Computed properties of BiIr2NbS8 (Pmn21)

The starting structure is that of TaIrTe4 (Pmn2_1), with Te replaced by S and Ta replaced by equal parts of Bi and Nb in one ordered arrangement.

How was it computed?
Our DFT code relaxed the cell in r2SCAN+D3(BJ), with our DFT code's soft PAW datasets, plane waves to 500 eV, Gaussian smearing of 0.02 eV. A copy was also relaxed with PBE+D3(BJ) (our DFT code) and the machine-learned potential PET-MAD-S 1.6+D3(BJ).

Computing times, on virtual CPUs of a shared Intel Xeon (Granite Rapids) server
Method | k-points | One run
r2SCAN+D3(BJ) (our DFT code) | 6×2×2 | 4.1 min on 2 CPUs
r2SCAN+D3(BJ) (VASP) | 6×2×2 | not given
PBE+D3(BJ) (our DFT code) | 6×2×2 | 4.4 min on 1 CPU
r2SCAN+rVV10 (VASP) | 6×2×2 | not given
PET-MAD-S 1.6+D3(BJ) | n/a | under 1 s on 1 CPU
One run is the wall time to compute the 24-atom cell from scratch, at fixed geometry with those k-points, plus any analysis of its bands, orbitals and charges, which differs between methods.

Spin-orbit coupling is left out of the properties listed below, though the crystal holds Bi and Ir. The formation energy's elemental references include the S8 molecule.

What does the calculation predict?
Property | r2SCAN+D3(BJ) | PBE+D3(BJ) | PET-MAD-S 1.6+D3(BJ)
Band gap (eV) | 0.15 | 0.00 | n/a
Formation energy (eV/atom) | −0.657 | −0.584 | −0.652
Volume per atom (Å³) | 20.57 | 19.91 | 20.49
Bulk modulus (GPa) | n/a | 47 | 38
Shear modulus (GPa) | n/a | 24 | 21

What is known of its stability?
At 0 K, PET-MAD-S 1.6+D3(BJ) finds no imaginary vibration in a supercell of 48 atoms.

Where are the atoms?
The crystal is orthorhombic, Pmn21 (No. 31), with a = 3.571 Å, b = 12.046 Å, c = 11.478 Å. Its sites are S 2a (0, 0.8741, 0.6396), 2a (0, 0.8901, 0.1287), 2a (0, 0.6751, 0.8700), 2a (0, 0.5637, 0.3866), 2a (0, 0.0247, 0.3831), 2a (0, 0.2114, 0.8618), 2a (0, 0.3520, 0.0963), 2a (0, 0.4107, 0.6062); Nb 2a (0, 0.0741, 0.0051); Ir 2a (0, 0.5237, 0.9937), 2a (0, 0.7359, 0.4925); Bi 2a (0, 0.2134, 0.4994).